Relaxed structures from a DFT study of interstitial Si in SnO (P4/nmm)

They can include metastable forms and reference structures, such as a clean host or a free molecule. Learned potentials proposed many of the starting structures, and made any amorphous part.

A periodic cell (O24SiSn24), relaxed in HSE06:
49
Lattice="7.5891 -3.7946 4.7668 3.7946 7.5891 -4.7668 -3.7946 7.5891 4.7668" pbc="T T T"
Sn 4.727 8.52 -2.37
Sn 3.001 2.963 -1.298
Sn 2.88 6.659 -1.14
Sn 6.59 6.658 -0.988
Sn 2.865 10.424 -1.018
O 0.968 2.542 -0.649
Si 0.983 0.966 -0.061
O 4.829 2.827 -0.023
O 6.699 4.744 0.01
O 2.766 8.52 0.14
O 0.983 10.499 0.093
O 2.816 4.481 0.203
O 4.685 6.515 0.161
O 6.687 8.536 0.198
O 4.711 10.543 0.156
O 0.877 6.586 0.268
Sn 4.731 0.972 1.093
Sn 8.627 4.742 1.054
Sn 0.972 12.388 1.096
Sn 0.982 4.71 1.249
Sn 0.933 8.526 1.232
Sn 4.708 8.513 1.23
Sn 4.718 4.649 1.264
Sn 6.553 -0.86 3.405
Sn -0.773 6.599 3.423
Sn 6.545 10.389 3.391
Sn 2.786 2.81 3.635
Sn 6.747 6.654 3.574
Sn 2.875 10.433 3.626
Sn 6.76 2.779 3.7
Sn 2.904 6.621 3.683
O -2.812 6.958 4.143
O 6.743 -2.836 4.43
O -1.013 8.57 4.464
O 6.773 4.783 4.648
O 4.761 -0.949 4.719
O -0.996 4.846 4.694
O 4.89 6.686 4.676
O 6.765 8.665 4.673
O 4.786 10.44 4.719
O 6.795 0.762 4.763
O 0.941 6.692 4.764
O 2.895 8.522 4.779
O 4.997 2.788 4.899
O 2.904 4.898 4.981
Sn 4.893 4.762 5.855
Sn 4.828 8.55 5.887
Sn 4.843 0.926 5.951
Sn 0.97 4.829 5.97

A periodic cell (O24SiSn24, charge +2), relaxed in HSE06:
49
Lattice="7.5891 -3.7946 4.7668 3.7946 7.5891 -4.7668 -3.7946 7.5891 4.7668" pbc="T T T"
Sn 3.257 2.984 -1.184
Sn 6.518 6.815 -1.126
Sn 2.866 6.692 -1.006
Sn 2.667 10.431 -0.978
O 1.016 1.919 -0.779
O 6.573 4.863 -0.148
O 3.004 4.708 0.013
O 8.344 6.782 -0.005
O 4.615 10.504 -0.026
O 4.985 2.841 0.135
O 8.439 2.899 0.102
O 1 6.474 0.09
O 4.718 6.781 0.148
O 3.073 1.191 0.174
O 2.726 8.561 0.157
O 0.876 10.487 0.227
O 10.157 4.946 0.295
Sn 0.944 4.589 1.107
Sn 4.914 0.892 1.17
Sn 4.849 4.791 1.202
Sn 8.258 4.88 1.223
Sn 0.877 8.488 1.202
Sn 0.965 12.485 1.189
Sn 4.732 8.664 1.255
Sn 0.454 1.393 1.568
Sn -0.464 6.205 3.169
Sn 6.431 -1.087 3.53
Sn 6.783 2.742 3.543
Sn 2.991 6.566 3.639
Sn 2.896 10.438 3.625
Sn 2.873 2.853 3.653
Sn 6.732 6.698 3.652
Sn 6.495 10.6 3.774
Si -1.946 8.068 4.092
O 6.789 4.684 4.606
O 6.78 0.672 4.654
O 4.928 2.755 4.657
O -1.107 4.818 4.655
O 1.026 6.545 4.663
O 2.963 8.423 4.727
O 4.903 6.607 4.788
O 6.718 8.747 4.8
O 2.819 1.14 4.941
O 2.953 4.667 4.866
O -2.939 7.115 5.019
Sn 4.911 4.65 5.813
Sn 4.795 0.977 5.876
Sn 0.951 4.747 5.904
Sn 4.785 8.527 5.935

A periodic cell (O24SiSn24, charge +4), relaxed in HSE06:
49
Lattice="7.5891 -3.7946 4.7668 3.7946 7.5891 -4.7668 -3.7946 7.5891 4.7668" pbc="T T T"
Sn 4.234 8.619 -2.766
Sn 3.145 3.056 -1.425
Sn 6.603 6.654 -1.074
Sn 2.853 6.749 -0.935
Sn 2.848 10.388 -0.889
O 1.187 2.649 -0.616
O 2.889 4.804 -0.158
O 4.701 2.833 0.017
O 8.562 2.976 -0.023
O 8.583 6.503 0.008
O 0.98 6.63 0.05
O 6.531 4.746 0.091
O 4.715 6.713 0.133
O 6.738 8.487 0.132
O 4.78 10.41 0.104
O 0.959 10.465 0.06
O 2.843 8.571 0.256
Sn 1.02 4.66 1.018
Sn 0.977 12.452 1.022
Sn 4.677 0.944 1.071
Sn 4.681 4.732 1.221
Sn 8.31 4.736 1.21
Sn 0.941 8.547 1.307
Sn 4.82 8.532 1.299
Sn -0.632 6.417 3.372
Sn 6.504 -0.887 3.499
Sn 6.497 10.355 3.466
Sn 6.629 2.868 3.725
Sn 2.953 6.645 3.741
Sn 6.632 6.606 3.713
Sn 2.824 10.437 3.654
Sn 2.934 2.82 3.78
Si -2.599 8.519 4.038
O -2.662 6.807 4.158
O -0.927 8.487 4.224
O 7.168 -2.816 4.713
O 6.706 0.835 4.718
O -0.916 4.712 4.686
O 6.667 8.633 4.677
O 1.002 6.601 4.761
O 2.9 8.584 4.84
O 2.964 4.735 4.939
O 6.634 4.738 4.903
O 4.836 2.816 4.999
O 4.811 6.657 4.967
Sn 4.789 8.642 5.946
Sn 4.821 0.836 5.984
Sn 0.99 4.75 5.988
Sn 4.791 4.737 5.978

A periodic cell (O24SiSn24, charge -2), relaxed in HSE06:
49
Lattice="7.5891 -3.7946 4.7668 3.7946 7.5891 -4.7668 -3.7946 7.5891 4.7668" pbc="T T T"
Sn 2.992 2.955 -1.293
Sn 2.921 10.327 -1.271
Sn 2.876 6.691 -1.208
Sn 6.566 6.616 -1.12
O 0.932 2.478 -0.787
Si 0.958 0.951 -0.121
O 4.797 2.811 0.031
O 8.593 2.84 0.019
O 4.671 6.487 0.096
O 8.623 6.641 0.129
O 2.725 8.537 0.065
O 6.666 8.526 0.133
O 2.765 4.417 0.23
O 6.69 4.625 0.248
O 0.891 6.571 0.305
O 0.863 10.526 0.297
Sn 4.682 0.938 1.106
Sn 8.646 4.748 1.158
Sn 4.703 8.533 1.152
Sn 0.933 8.558 1.239
Sn 1.001 12.402 1.246
Sn 0.974 4.709 1.301
Sn 4.721 4.664 1.29
Sn 0.918 0.904 2.289
Sn 6.46 -0.873 3.449
Sn -0.78 6.572 3.436
Sn 6.496 10.387 3.383
Sn 2.724 2.724 3.514
Sn 6.853 6.726 3.649
Sn 6.818 2.739 3.707
Sn 2.944 6.655 3.677
Sn 2.879 10.463 3.732
O -2.845 7.021 3.948
O 6.683 -2.857 4.404
O -1.005 8.554 4.452
O 6.811 4.761 4.59
O 1.006 6.713 4.735
O 4.957 6.745 4.671
O 6.82 8.756 4.737
O 6.853 0.742 4.788
O 5.034 2.768 4.836
O 0.896 2.968 4.811
O 2.908 8.537 4.836
O 2.964 4.928 4.918
O -1.019 5.075 4.913
Sn 4.917 4.734 5.79
Sn 0.952 4.831 5.941
Sn 4.862 8.557 5.923
Sn 4.799 0.941 5.979

A periodic cell (O24SiSn24, charge -1, net moment 1 μB), relaxed in HSE06:
49
Lattice="7.5891 -3.7946 4.7668 3.7946 7.5891 -4.7668 -3.7946 7.5891 4.7668" pbc="T T T"
Sn 4.713 8.515 -2.442
Sn 3 2.962 -1.295
Sn 2.894 6.691 -1.193
Sn 2.827 10.455 -1.077
Sn 6.609 6.603 -1.032
O 0.944 2.499 -0.769
Si 0.973 0.963 -0.103
O 4.828 2.828 -0.002
O 8.573 6.637 0.048
O 6.712 4.697 0.13
O 4.672 6.496 0.116
O 2.74 8.527 0.088
O 4.689 10.554 0.108
O 2.783 4.408 0.242
O 6.668 8.528 0.159
O 0.957 10.524 0.193
O 0.866 6.569 0.307
Sn 4.708 0.964 1.1
Sn 8.656 4.739 1.114
Sn 0.935 8.531 1.236
Sn 4.699 8.514 1.173
Sn 0.984 12.418 1.185
Sn 4.708 4.649 1.273
Sn 0.972 4.69 1.283
Sn 6.492 -0.866 3.422
Sn -0.769 6.592 3.427
Sn 6.517 10.387 3.39
Sn 2.712 2.749 3.571
Sn 6.811 6.695 3.605
Sn 6.806 2.757 3.707
Sn 2.924 6.631 3.689
Sn 2.885 10.449 3.681
O -2.828 6.993 4.029
O 6.71 -2.844 4.416
O -1.005 8.572 4.453
O 6.81 4.785 4.608
O 4.935 6.723 4.661
O 6.795 8.71 4.708
O 6.824 0.732 4.779
O -1.01 4.933 4.791
O 0.962 6.707 4.758
O 2.898 8.523 4.808
O 4.792 10.426 4.76
O 5.043 2.776 4.873
O 2.926 4.931 4.97
Sn 4.91 4.744 5.804
Sn 4.844 8.547 5.908
Sn 4.83 0.937 5.962
Sn 0.967 4.841 5.967

A periodic cell (O24SiSn24, charge +3, net moment 1 μB), relaxed in DD-RSH-CAM:
49
Lattice="7.5891 -3.7946 4.7668 3.7946 7.5891 -4.7668 -3.7946 7.5891 4.7668" pbc="T T T"
Sn 2.996 2.945 -1.378
Sn 2.917 6.695 -0.941
Sn 6.558 6.661 -0.866
Sn 2.923 10.373 -0.907
O 1.029 2.659 -0.461
Si 1.024 0.982 -0.107
O 4.737 2.819 -0.088
O 2.857 4.717 -0.101
O 1.013 6.63 0.027
O 0.998 10.424 0.032
O 6.62 4.754 0.09
O 2.847 8.533 0.246
O 4.704 6.576 0.29
O 6.662 8.48 0.322
O 4.739 10.469 0.302
Sn 4.781 0.965 1.031
Sn 1 4.715 1.045
Sn 0.965 12.354 1.041
Sn 8.601 4.746 1.056
Sn 4.696 4.624 1.195
Sn 0.92 8.521 1.209
Sn 4.717 8.503 1.403
Sn 1.036 0.987 2.401
Sn 6.59 -0.849 3.417
Sn -0.797 6.562 3.422
Sn 6.608 10.397 3.429
Sn 6.684 2.833 3.625
Sn 2.907 6.648 3.637
Sn 6.694 6.61 3.625
Sn 2.87 10.461 3.622
Sn 2.809 2.774 3.946
O -2.79 6.882 4.348
O -1.073 8.551 4.337
O 6.891 -2.797 4.402
O 6.739 8.591 4.644
O 4.765 -0.98 4.677
O 6.746 0.894 4.7
O 6.668 4.703 4.737
O -0.935 4.762 4.69
O 0.969 6.692 4.696
O 4.823 10.528 4.676
O 4.76 2.764 4.777
O 2.87 4.721 4.787
O 4.807 6.658 4.758
O 2.918 8.588 4.763
Sn 4.833 8.594 5.83
Sn 4.875 0.882 5.939
Sn 0.932 4.849 5.946
Sn 4.802 4.759 5.851

A periodic cell (O24SiSn24, charge +2), relaxed in DD-RSH-CAM:
49
Lattice="7.5891 -3.7946 4.7668 3.7946 7.5891 -4.7668 -3.7946 7.5891 4.7668" pbc="T T T"
Sn 3.254 2.992 -1.171
Sn 6.529 6.812 -1.117
Sn 2.878 6.692 -0.99
Sn 2.67 10.431 -0.972
O 1.01 1.899 -0.737
O 6.58 4.862 -0.149
O 2.679 12.397 -0.11
O 3.045 4.728 -0.003
O 8.344 6.782 0.001
O 4.619 10.507 -0.03
O 3.094 1.184 0.137
O 4.987 2.844 0.117
O 8.442 2.893 0.097
O 1.006 6.471 0.076
O 4.735 6.794 0.139
O 2.728 8.562 0.156
O 0.877 10.477 0.224
O 10.144 4.94 0.29
Sn 4.91 0.901 1.143
Sn 0.936 4.599 1.091
Sn 4.852 4.796 1.177
Sn 8.256 4.878 1.209
Sn 0.88 8.486 1.185
Sn 4.74 8.668 1.229
Sn 0.964 12.463 1.183
Sn 0.422 1.371 1.564
Sn -0.481 6.198 3.19
Sn 6.429 -1.077 3.555
Sn 6.766 2.745 3.564
Sn 2.906 10.439 3.637
Sn 2.884 2.86 3.661
Sn 2.988 6.576 3.654
Sn 6.731 6.688 3.668
Sn 6.498 10.58 3.787
Si -1.953 8.072 4.112
O 6.785 4.683 4.612
O 6.753 0.68 4.675
O 4.924 2.766 4.672
O 1.026 6.533 4.658
O 2.957 8.425 4.733
O 4.898 6.607 4.781
O 6.72 8.745 4.817
O 2.822 1.147 4.925
O 2.952 4.671 4.863
O -2.936 7.122 5.031
Sn 4.903 4.659 5.806
Sn 4.781 0.983 5.867
Sn 0.968 4.745 5.889
Sn 4.783 8.525 5.923

A periodic cell (O24SiSn24, charge +1, net moment 1 μB), relaxed in DD-RSH-CAM:
49
Lattice="7.5891 -3.7946 4.7668 3.7946 7.5891 -4.7668 -3.7946 7.5891 4.7668" pbc="T T T"
Sn 4.774 8.528 -2.325
Sn 2.968 2.954 -1.315
Sn 2.833 6.613 -1.01
Sn 2.884 10.403 -0.971
Sn 6.601 6.631 -0.942
O 0.987 2.62 -0.467
O 4.756 2.826 -0.059
Si 1.001 0.96 -0.045
O 2.822 4.633 0.052
O 6.663 4.719 0.075
O 0.929 6.6 0.15
O 0.982 10.471 0.068
O 4.71 6.537 0.2
O 2.788 8.521 0.181
O 6.722 8.497 0.217
O 4.737 10.515 0.195
Sn 4.748 0.969 1.044
Sn 0.962 12.404 1.049
Sn 0.963 4.676 1.14
Sn 8.631 4.719 1.056
Sn 4.728 4.653 1.226
Sn 0.929 8.538 1.219
Sn 4.734 8.511 1.233
Sn 6.58 -0.87 3.428
Sn -0.795 6.579 3.43
Sn 6.595 10.39 3.395
Sn 6.722 6.631 3.614
Sn 2.864 10.455 3.627
Sn 6.702 2.829 3.689
Sn 2.916 6.642 3.659
Sn 2.88 2.851 3.793
O -2.795 6.885 4.289
O 6.849 -2.836 4.395
O -1.063 8.557 4.396
O 6.736 8.623 4.639
O 4.798 -1.004 4.712
O 6.736 0.845 4.711
O -0.956 4.812 4.698
O 6.706 4.759 4.727
O 0.961 6.698 4.71
O 4.844 6.679 4.727
O 4.821 10.484 4.662
O 2.904 8.572 4.756
O 4.867 2.807 4.864
O 2.895 4.814 4.878
Sn 4.834 8.588 5.837
Sn 4.861 0.891 5.936
Sn 0.944 4.834 5.935
Sn 4.839 4.787 5.877

A periodic cell (O24SiSn24), relaxed in DD-RSH-CAM:
49
Lattice="7.5891 -3.7946 4.7668 3.7946 7.5891 -4.7668 -3.7946 7.5891 4.7668" pbc="T T T"
Sn 4.73 8.528 -2.388
Sn 2.982 2.953 -1.267
Sn 2.9 6.672 -1.137
Sn 6.605 6.643 -0.977
Sn 2.861 10.443 -1.005
O 0.95 2.523 -0.662
Si 0.98 0.961 -0.08
O 4.83 2.827 -0.023
O 6.716 4.737 0.015
O 4.692 6.504 0.144
O 2.761 8.518 0.127
O 0.99 10.498 0.085
O 4.711 10.555 0.15
O 2.802 4.447 0.231
O 6.702 8.523 0.19
O 0.853 6.591 0.272
Sn 8.628 4.734 1.043
Sn 4.753 0.973 1.083
Sn 0.972 12.363 1.096
Sn 4.701 4.644 1.248
Sn 0.967 4.728 1.244
Sn 0.923 8.524 1.213
Sn 4.71 8.508 1.193
Sn 6.548 -0.864 3.43
Sn -0.779 6.608 3.447
Sn 6.556 10.39 3.409
Sn 2.754 2.781 3.649
Sn 6.746 6.653 3.589
Sn 6.76 2.786 3.723
Sn 2.911 6.635 3.704
Sn 2.876 10.437 3.65
O -2.814 6.965 4.134
O 6.756 -2.845 4.424
O -1.034 8.576 4.458
O 6.759 4.798 4.648
O 4.764 -0.966 4.727
O -1.005 4.843 4.694
O 4.896 6.704 4.677
O 6.777 8.668 4.676
O 4.795 10.436 4.712
O 6.8 0.756 4.759
O 0.936 6.712 4.759
O 2.894 8.528 4.791
O 5.027 2.784 4.921
O 2.895 4.937 4.981
Sn 4.883 4.761 5.835
Sn 4.858 0.92 5.936
Sn 4.84 8.555 5.869
Sn 0.979 4.849 5.952

A periodic cell (O24SiSn24, charge -1, net moment 1 μB), relaxed in DD-RSH-CAM:
49
Lattice="7.5891 -3.7946 4.7668 3.7946 7.5891 -4.7668 -3.7946 7.5891 4.7668" pbc="T T T"
Sn 4.71 8.505 -2.455
Sn 2.985 2.947 -1.268
Sn 2.909 6.698 -1.181
Sn 2.836 10.45 -1.069
Sn 6.615 6.594 -1.025
O 0.94 2.49 -0.752
Si 0.97 0.956 -0.122
O 4.824 2.82 -0.004
O 8.582 6.623 0.042
O 6.712 4.69 0.131
O 4.684 6.485 0.115
O 2.738 8.533 0.084
O 6.678 8.513 0.146
O 2.779 4.401 0.247
O 0.951 10.524 0.177
O 0.849 6.578 0.304
Sn 4.733 0.964 1.098
Sn 8.646 4.736 1.101
Sn 0.932 8.535 1.215
Sn 4.704 8.511 1.151
Sn 0.989 12.394 1.173
Sn 4.699 4.646 1.254
Sn 0.964 4.709 1.267
Sn 6.509 -0.874 3.449
Sn 6.531 10.386 3.409
Sn -0.776 6.597 3.457
Sn 2.705 2.743 3.568
Sn 6.796 6.692 3.624
Sn 6.793 2.766 3.729
Sn 2.923 6.651 3.7
Sn 2.885 10.45 3.7
O -2.826 6.997 4.025
O 6.725 -2.853 4.409
O -1.024 8.567 4.449
O 6.789 4.794 4.623
O 4.927 6.731 4.666
O 6.797 8.707 4.714
O 6.826 0.737 4.774
O -1.005 4.933 4.795
O 0.965 6.723 4.759
O 2.9 8.535 4.816
O 4.799 10.43 4.755
O 5.056 2.782 4.897
O 0.9 2.972 4.864
O 2.926 4.955 4.96
Sn 4.897 4.748 5.805
Sn 4.823 0.935 5.943
Sn 0.978 4.844 5.944
Sn 4.851 8.552 5.89

A periodic cell (O24SiSn24, charge +4), relaxed in DD-RSH-CAM:
49
Lattice="7.5891 -3.7946 4.7668 3.7946 7.5891 -4.7668 -3.7946 7.5891 4.7668" pbc="T T T"
Sn 4.213 8.621 -2.768
Sn 3.136 3.06 -1.401
Sn 6.611 6.655 -1.06
Sn 2.855 6.747 -0.929
Sn 2.85 10.387 -0.874
O 1.197 2.636 -0.626
O 2.892 4.807 -0.147
O 4.705 2.831 0.014
O 8.558 2.974 -0.02
O 8.586 6.509 0.014
O 6.531 4.746 0.089
O 0.985 6.633 0.053
O 4.718 6.712 0.127
O 6.732 8.489 0.13
O 4.776 10.412 0.112
O 0.961 10.458 0.069
O 2.84 8.567 0.255
Sn 1.02 4.696 1.027
Sn 0.976 12.42 1.022
Sn 4.688 0.943 1.054
Sn 4.684 4.734 1.2
Sn 8.301 4.739 1.203
Sn 0.937 8.546 1.287
Sn 4.813 8.529 1.281
Sn -0.642 6.416 3.401
Sn 6.514 -0.879 3.52
Sn 6.499 10.343 3.481
Sn 6.636 2.86 3.74
Sn 2.945 6.644 3.741
Sn 6.639 6.61 3.726
Sn 2.828 10.437 3.667
Sn 2.922 2.819 3.788
O -2.659 6.82 4.145
Si -2.595 8.52 4.061
O -0.93 8.483 4.225
O 7.183 -2.812 4.719
O 6.712 0.834 4.736
O -0.92 4.711 4.697
O 6.671 8.63 4.686
O 1.005 6.601 4.763
O 2.896 8.581 4.831
O 2.957 4.738 4.921
O 6.635 4.737 4.886
O 4.808 6.655 4.941
O 4.834 2.818 4.975
Sn 4.785 8.632 5.922
Sn 4.816 0.848 5.969
Sn 4.789 4.738 5.958
Sn 0.998 4.753 5.974

A periodic cell (O24SiSn24, charge -2), relaxed in DD-RSH-CAM:
49
Lattice="7.5891 -3.7946 4.7668 3.7946 7.5891 -4.7668 -3.7946 7.5891 4.7668" pbc="T T T"
Sn 2.979 2.949 -1.266
Sn 2.939 10.307 -1.268
Sn 2.883 6.701 -1.191
Sn 6.562 6.613 -1.105
O 0.928 2.469 -0.78
Si 0.955 0.945 -0.144
O 4.793 2.799 0.026
O 4.674 6.478 0.094
O 8.641 6.629 0.131
O 2.721 8.536 0.065
O 6.673 8.511 0.129
O 2.758 4.4 0.243
O 6.689 4.606 0.251
O 0.87 6.58 0.307
O 0.841 10.525 0.296
Sn 4.703 0.942 1.1
Sn 8.634 4.741 1.139
Sn 4.711 8.532 1.132
Sn 0.927 8.564 1.221
Sn 1.004 12.386 1.225
Sn 0.969 4.727 1.284
Sn 4.714 4.654 1.267
Sn 0.933 0.877 2.264
Sn 6.508 10.389 3.406
Sn 6.474 -0.877 3.477
Sn 2.711 2.701 3.52
Sn -0.784 6.583 3.46
Sn 6.807 2.746 3.728
Sn 2.947 6.674 3.697
Sn 6.843 6.72 3.667
Sn 2.875 10.459 3.75
O -2.843 7.027 3.937
O 6.697 -2.866 4.396
O -1.025 8.555 4.446
O 6.796 4.768 4.603
O 1.007 6.739 4.731
O 4.96 6.767 4.677
O 6.821 8.76 4.738
O 6.861 0.744 4.786
O 0.905 2.97 4.803
O 2.912 8.549 4.846
O 4.801 10.43 4.775
O 5.057 2.763 4.867
O 2.962 4.964 4.911
O -1.014 5.099 4.927
Sn 4.902 4.734 5.766
Sn 0.962 4.842 5.91
Sn 4.869 8.567 5.911
Sn 4.794 0.933 5.965

A periodic cell (O24SiSn24), relaxed in r2SCAN+rVV10:
49
Lattice="7.5891 -3.7946 4.7668 3.7946 7.5891 -4.7668 -3.7946 7.5891 4.7668" pbc="T T T"
Sn 4.723 8.532 -2.392
Sn 2.999 2.97 -1.319
Sn 2.864 6.642 -1.132
Sn 6.581 6.663 -0.998
Sn 2.865 10.421 -1.027
O 0.955 2.549 -0.67
Si 0.983 0.974 -0.04
O 4.83 2.84 -0.03
O 6.709 4.737 0.012
O 2.77 8.508 0.147
O 0.989 10.495 0.104
O 2.816 4.477 0.211
O 4.683 6.514 0.167
O 6.683 8.541 0.213
O 4.704 10.536 0.176
O 0.894 6.58 0.266
Sn 4.721 0.976 1.095
Sn 8.647 4.739 1.064
Sn 0.97 12.415 1.101
Sn 4.734 4.641 1.28
Sn 0.98 4.684 1.269
Sn 0.931 8.537 1.251
Sn 4.704 8.509 1.251
Sn 6.529 -0.848 3.39
Sn -0.769 6.602 3.397
Sn 6.543 10.393 3.371
Sn 6.761 6.649 3.554
Sn 2.878 10.432 3.612
Sn 2.785 2.807 3.658
Sn 6.77 2.778 3.684
Sn 2.907 6.614 3.664
O -2.812 6.954 4.149
O 6.736 -2.832 4.438
O -1.007 8.585 4.469
O 6.776 4.776 4.636
O 4.757 -0.941 4.731
O -0.99 4.848 4.684
O 4.894 6.686 4.666
O 6.768 8.664 4.661
O 4.791 10.433 4.713
O 6.792 0.765 4.764
O 0.936 6.692 4.753
O 2.887 8.517 4.778
O 4.981 2.786 4.884
O 2.899 4.888 4.981
Sn 4.902 4.763 5.866
Sn 4.834 8.547 5.891
Sn 4.861 0.918 5.968
Sn 0.953 4.847 5.985
